Relaxed structures: MgZn3Te4

In MgZn3Te4, every Zn atom was replaced by Cd or Hg. Each began in the structure of MgZn3Te4, and the atoms and the lattice relaxed within its symmetry.

MgZn3Te4 (P-4m2), relaxed in PBEsol (VASP):
{"group": "P-4m2", "cell": {"a": 4.345, "c": 12.398}, "sites": [["Mg", "1c", 0.5, 0.5, 0.5], ["Te", "2g", 0, 0.5, 0.362], ["Te", "2g", 0, 0.5, 0.8794], ["Zn", "1b", 0.5, 0.5, 0], ["Zn", "2e", 0, 0, 0.2412]]}

MgZn3Te4 (P-4m2), relaxed in LDA (GPAW):
{"group": "P-4m2", "cell": {"a": 4.28, "c": 12.237}, "sites": [["Mg", "1c", 0.5, 0.5, 0.5], ["Te", "2g", 0, 0.5, 0.3611], ["Te", "2g", 0, 0.5, 0.8797], ["Zn", "1b", 0.5, 0.5, 0], ["Zn", "2e", 0, 0, 0.2407]]}

MgZn3Te4 (P-4m2), relaxed in vdW-DF-cx (SIESTA):
{"group": "P-4m2", "cell": {"a": 4.37, "c": 12.417}, "sites": [["Mg", "1c", 0.5, 0.5, 0.5], ["Te", "2g", 0, 0.5, 0.3618], ["Te", "2g", 0, 0.5, 0.8794], ["Zn", "1b", 0.5, 0.5, 0], ["Zn", "2e", 0, 0, 0.2419]]}

MgCd3Te4 (P-4m2), relaxed in PBEsol (VASP):
{"group": "P-4m2", "cell": {"a": 4.588, "c": 12.921}, "sites": [["Cd", "1b", 0.5, 0.5, 0], ["Cd", "2e", 0, 0, 0.2514], ["Mg", "1c", 0.5, 0.5, 0.5], ["Te", "2g", 0, 0.5, 0.3776], ["Te", "2g", 0, 0.5, 0.8743]]}

MgCd3Te4 (P-4m2), relaxed in LDA (GPAW):
{"group": "P-4m2", "cell": {"a": 4.521, "c": 12.727}, "sites": [["Cd", "1b", 0.5, 0.5, 0], ["Cd", "2e", 0, 0, 0.2506], ["Mg", "1c", 0.5, 0.5, 0.5], ["Te", "2g", 0, 0.5, 0.3765], ["Te", "2g", 0, 0.5, 0.8747]]}

MgCd3Te4 (P-4m2), relaxed in r2SCAN (VASP):
{"group": "P-4m2", "cell": {"a": 4.626, "c": 13.032}, "sites": [["Cd", "1b", 0.5, 0.5, 0], ["Cd", "2e", 0, 0, 0.2525], ["Mg", "1c", 0.5, 0.5, 0.5], ["Te", "2g", 0, 0.5, 0.3794], ["Te", "2g", 0, 0.5, 0.8738]]}

MgCd3Te4 (P-4m2), relaxed in vdW-DF-cx (SIESTA):
{"group": "P-4m2", "cell": {"a": 4.601, "c": 12.922}, "sites": [["Cd", "1b", 0.5, 0.5, 0], ["Cd", "2e", 0, 0, 0.2512], ["Mg", "1c", 0.5, 0.5, 0.5], ["Te", "2g", 0, 0.5, 0.377], ["Te", "2g", 0, 0.5, 0.8744]]}

MgHg3Te4 (P-4m2), relaxed in PBEsol (VASP):
{"group": "P-4m2", "cell": {"a": 4.608, "c": 12.926}, "sites": [["Hg", "1b", 0.5, 0.5, 0], ["Hg", "2e", 0, 0, 0.2517], ["Mg", "1c", 0.5, 0.5, 0.5], ["Te", "2g", 0, 0.5, 0.3784], ["Te", "2g", 0, 0.5, 0.8741]]}

MgHg3Te4 (P-4m2), relaxed in LDA (GPAW):
{"group": "P-4m2", "cell": {"a": 4.549, "c": 12.755}, "sites": [["Hg", "1b", 0.5, 0.5, 0], ["Hg", "2e", 0, 0, 0.2516], ["Mg", "1c", 0.5, 0.5, 0.5], ["Te", "2g", 0, 0.5, 0.3782], ["Te", "2g", 0, 0.5, 0.8742]]}

MgHg3Te4 (P-4m2), relaxed in vdW-DF-cx (SIESTA):
{"group": "P-4m2", "cell": {"a": 4.59, "c": 12.938}, "sites": [["Hg", "1b", 0.5, 0.5, 0], ["Hg", "2e", 0, 0, 0.2509], ["Mg", "1c", 0.5, 0.5, 0.5], ["Te", "2g", 0, 0.5, 0.3765], ["Te", "2g", 0, 0.5, 0.8749]]}

MgCd3Te4 (P-4m2), held on the lattice of MgZn3Te4, relaxed in PBEsol (VASP):
{"group": "P-4m2", "cell": {"a": 4.345, "c": 12.398}, "sites": [["Cd", "1b", 0.5, 0.5, 0], ["Cd", "2e", 0, 0, 0.2529], ["Mg", "1c", 0.5, 0.5, 0.5], ["Te", "2g", 0, 0.5, 0.3799], ["Te", "2g", 0, 0.5, 0.8736]]}

MgCd3Te4 (P-4m2), held on the lattice of MgZn3Te4, relaxed in LDA (GPAW):
{"group": "P-4m2", "cell": {"a": 4.28, "c": 12.236}, "sites": [["Cd", "1b", 0.5, 0.5, 0], ["Cd", "2e", 0, 0, 0.2524], ["Mg", "1c", 0.5, 0.5, 0.5], ["Te", "2g", 0, 0.5, 0.3791], ["Te", "2g", 0, 0.5, 0.8739]]}

MgCd3Te4 (P-4m2), held on the lattice of MgZn3Te4, relaxed in r2SCAN (VASP):
{"group": "P-4m2", "cell": {"a": 4.377, "c": 12.452}, "sites": [["Cd", "1b", 0.5, 0.5, 0], ["Cd", "2e", 0, 0, 0.2537], ["Mg", "1c", 0.5, 0.5, 0.5], ["Te", "2g", 0, 0.5, 0.3813], ["Te", "2g", 0, 0.5, 0.8732]]}

MgCd3Te4 (P-4m2), held on the lattice of MgZn3Te4, relaxed in vdW-DF-cx (SIESTA):
{"group": "P-4m2", "cell": {"a": 4.371, "c": 12.415}, "sites": [["Cd", "1b", 0.5, 0.5, 0], ["Cd", "2e", 0, 0, 0.2524], ["Mg", "1c", 0.5, 0.5, 0.5], ["Te", "2g", 0, 0.5, 0.3791], ["Te", "2g", 0, 0.5, 0.8739]]}
